Crystal record: BiGe2SbSe5 (P3m1)

This crystal was built from ScGe2SbTe5 (P3m1; itself made from Ge2Sb2Te5 by substitution) by replacing Te by Se, then replacing Sc by Bi.

VASP relaxed the cell in rev-vdW-DF2, with PBE PAW potentials (Ge_d, Se, Sb, Bi_d), a 500 eV cutoff, Gaussian smearing of 0.02 eV. That geometry also served for the hybrid HSE06 (VASP) and r2SCAN (GPAW).

Computing times, on virtual CPUs of a shared server
Method | k-points | One run
rev-vdW-DF2 (VASP) | 7×7×2 | not given
r2SCAN (GPAW) | 7×7×2 | 5.1 min on 2 CPUs
HSE06 (VASP) | 4×4×1 | not given
One run is the wall time to compute the 9-atom cell from scratch, at fixed geometry with those k-points, plus any analysis of its bands, orbitals and charges, which differs between methods.

Spin-orbit coupling is left out of the properties listed below, though the crystal holds Bi.

data_BiGe2SbSe5
_symmetry_space_group_name_H-M 'P3m1'
_symmetry_Int_Tables_number 156
_cell_length_a 4.056
_cell_length_b 4.056
_cell_length_c 16.168
_cell_angle_alpha 90
_cell_angle_beta 90
_cell_angle_gamma 120
loop_
_atom_site_label
_atom_site_fract_x
_atom_site_fract_y
_atom_site_fract_z
Bi1 0 0 0.68
Ge1 0.3333 0.6667 0.1022
Ge2 0.6667 0.3333 0.9023
Sb1 0 0 0.3175
Se1 0 0 0.0017
Se2 0.6667 0.3333 0.1994
Se3 0.3333 0.6667 0.8043
Se4 0.3333 0.6667 0.4137
Se5 0.6667 0.3333 0.5788

Ge has 6 Se at 2.82 to 2.85 Å; Bi has 6 Se at 2.86 to 3.09 Å; Sb has 6 Se at 2.81 to 3.02 Å.

Property | Method and value
Band gap (eV) | rev-vdW-DF2 gives 0.19, HSE06 gives 0.56, r2SCAN gives 0.38
Formation energy (eV/atom) | rev-vdW-DF2 gives −0.292
Volume per atom (Å³) | rev-vdW-DF2 gives 25.60
Harmonic-mean electron mass (m_e) | r2SCAN gives 0.166
Harmonic-mean hole mass (m_e) | r2SCAN gives 0.14

The rev-vdW-DF2 gap is so narrow that the bands may be crossed or inverted.